Relaxed structures: HfTiWC2

In HfTiWC2, every Ti atom was replaced by Zr, Nb or Mo. Each began in the structure of HfTiWC2, and the atoms and the lattice relaxed within its symmetry.

HfTiWC2 (R3m), relaxed in N12 (VASP):
{"group": "R3m", "cell": {"a": 3.09, "c": 21.955}, "sites": [["C", "3a", 0, 0, 0.3884], ["C", "3a", 0, 0, 0.609], ["Hf", "3a", 0, 0, 0.7787], ["Ti", "3a", 0, 0, 0.9986], ["W", "3a", 0, 0, 0.2254]]}

HfTiWC2 (R3m), relaxed in HSEsol (our DFT code):
{"group": "R3m", "cell": {"a": 3.091, "c": 22.084}, "sites": [["C", "3a", 0, 0, 0.3909], ["C", "3a", 0, 0, 0.6117], ["Hf", "3a", 0, 0, 0.2206], ["Ti", "3a", 0, 0, 0.0016], ["W", "3a", 0, 0, 0.7752]]}

HfTiWC2 (R3m), relaxed in HSE06 (our DFT code):
{"group": "R3m", "cell": {"a": 3.111, "c": 22.205}, "sites": [["C", "3a", 0, 0, 0.3883], ["C", "3a", 0, 0, 0.6089], ["Hf", "3a", 0, 0, 0.7794], ["Ti", "3a", 0, 0, 0.9984], ["W", "3a", 0, 0, 0.2249]]}

HfZrWC2 (R3m), relaxed in PBEsol (our DFT code):
{"group": "R3m", "cell": {"a": 3.19, "c": 22.861}, "sites": [["C", "3a", 0, 0, 0.397], ["C", "3a", 0, 0, 0.606], ["Hf", "3a", 0, 0, 0.2185], ["W", "3a", 0, 0, 0.7772], ["Zr", "3a", 0, 0, 0.0014]]}

HfZrWC2 (R3m), relaxed in N12 (VASP):
{"group": "R3m", "cell": {"a": 3.175, "c": 22.753}, "sites": [["C", "3a", 0, 0, 0.3941], ["C", "3a", 0, 0, 0.6033], ["Hf", "3a", 0, 0, 0.7811], ["W", "3a", 0, 0, 0.223], ["Zr", "3a", 0, 0, 0.9986]]}

HfZrWC2 (R3m), relaxed in HSEsol (our DFT code):
{"group": "R3m", "cell": {"a": 3.182, "c": 22.86}, "sites": [["C", "3a", 0, 0, 0.3966], ["C", "3a", 0, 0, 0.6061], ["Hf", "3a", 0, 0, 0.2185], ["W", "3a", 0, 0, 0.7771], ["Zr", "3a", 0, 0, 0.0016]]}

HfZrWC2 (R3m), relaxed in HSE06 (our DFT code):
{"group": "R3m", "cell": {"a": 3.202, "c": 22.973}, "sites": [["C", "3a", 0, 0, 0.3966], ["C", "3a", 0, 0, 0.6062], ["Hf", "3a", 0, 0, 0.2186], ["W", "3a", 0, 0, 0.777], ["Zr", "3a", 0, 0, 0.0016]]}

HfNbWC2 (R3m), relaxed in PBEsol (our DFT code):
{"group": "R3m", "cell": {"a": 3.154, "c": 22.203}, "sites": [["C", "3a", 0, 0, 0.3904], ["C", "3a", 0, 0, 0.6051], ["Hf", "3a", 0, 0, 0.7811], ["Nb", "3a", 0, 0, 0.9984], ["W", "3a", 0, 0, 0.225]]}

HfNbWC2 (R3m), relaxed in N12 (VASP):
{"group": "R3m", "cell": {"a": 3.138, "c": 22.094}, "sites": [["C", "3a", 0, 0, 0.3946], ["C", "3a", 0, 0, 0.6095], ["Hf", "3a", 0, 0, 0.2194], ["Nb", "3a", 0, 0, 0.0015], ["W", "3a", 0, 0, 0.7749]]}

HfNbWC2 (R3m), relaxed in HSEsol (our DFT code):
{"group": "R3m", "cell": {"a": 3.149, "c": 22.111}, "sites": [["C", "3a", 0, 0, 0.3947], ["C", "3a", 0, 0, 0.6098], ["Hf", "3a", 0, 0, 0.219], ["Nb", "3a", 0, 0, 0.0019], ["W", "3a", 0, 0, 0.7746]]}

HfNbWC2 (R3m), relaxed in HSE06 (our DFT code):
{"group": "R3m", "cell": {"a": 3.166, "c": 22.227}, "sites": [["C", "3a", 0, 0, 0.3947], ["C", "3a", 0, 0, 0.6099], ["Hf", "3a", 0, 0, 0.219], ["Nb", "3a", 0, 0, 0.0019], ["W", "3a", 0, 0, 0.7744]]}

HfMoWC2 (R3m), relaxed in N12 (VASP):
{"group": "R3m", "cell": {"a": 3.112, "c": 21.86}, "sites": [["C", "3a", 0, 0, 0.3885], ["C", "3a", 0, 0, 0.606], ["Hf", "3a", 0, 0, 0.7798], ["Mo", "3a", 0, 0, 0.9998], ["W", "3a", 0, 0, 0.2259]]}

HfMoWC2 (R3m), relaxed in HSEsol (our DFT code):
{"group": "R3m", "cell": {"a": 3.128, "c": 21.77}, "sites": [["C", "3a", 0, 0, 0.3948], ["C", "3a", 0, 0, 0.6119], ["Hf", "3a", 0, 0, 0.2197], ["Mo", "3a", 0, 0, 0.0007], ["W", "3a", 0, 0, 0.773]]}

HfMoWC2 (R3m), relaxed in HSE06 (our DFT code):
{"group": "R3m", "cell": {"a": 3.157, "c": 21.789}, "sites": [["C", "3a", 0, 0, 0.3952], ["C", "3a", 0, 0, 0.6119], ["Hf", "3a", 0, 0, 0.2198], ["Mo", "3a", 0, 0, 0.0008], ["W", "3a", 0, 0, 0.7722]]}

HfMoWC2 (R3m), held on the lattice of HfTiWC2, relaxed in r2SCAN (our DFT code):
{"group": "R3m", "cell": {"a": 3.121, "c": 22.248}, "sites": [["C", "3a", 0, 0, 0.3883], ["C", "3a", 0, 0, 0.6055], ["Hf", "3a", 0, 0, 0.7808], ["Mo", "3a", 0, 0, 0.0002], ["W", "3a", 0, 0, 0.2251]]}

HfMoWC2 (R3m), held on the lattice of HfTiWC2, relaxed in PBEsol (our DFT code):
{"group": "R3m", "cell": {"a": 3.103, "c": 22.104}, "sites": [["C", "3a", 0, 0, 0.394], ["C", "3a", 0, 0, 0.6118], ["Hf", "3a", 0, 0, 0.2193], ["Mo", "3a", 0, 0, 0], ["W", "3a", 0, 0, 0.7749]]}

HfMoWC2 (R3m), held on the lattice of HfTiWC2, relaxed in N12 (VASP):
{"group": "R3m", "cell": {"a": 3.09, "c": 21.954}, "sites": [["C", "3a", 0, 0, 0.3937], ["C", "3a", 0, 0, 0.6115], ["Hf", "3a", 0, 0, 0.22], ["Mo", "3a", 0, 0, 0], ["W", "3a", 0, 0, 0.7748]]}

HfMoWC2 (R3m), held on the lattice of HfTiWC2, relaxed in HSEsol (our DFT code):
{"group": "R3m", "cell": {"a": 3.091, "c": 22.082}, "sites": [["C", "3a", 0, 0, 0.3877], ["C", "3a", 0, 0, 0.606], ["Hf", "3a", 0, 0, 0.7806], ["Mo", "3a", 0, 0, 0.9999], ["W", "3a", 0, 0, 0.2258]]}

HfMoWC2 (R3m), held on the lattice of HfTiWC2, relaxed in HSE06 (our DFT code):
{"group": "R3m", "cell": {"a": 3.111, "c": 22.204}, "sites": [["C", "3a", 0, 0, 0.3877], ["C", "3a", 0, 0, 0.6058], ["Hf", "3a", 0, 0, 0.7805], ["Mo", "3a", 0, 0, 0.9999], ["W", "3a", 0, 0, 0.2261]]}
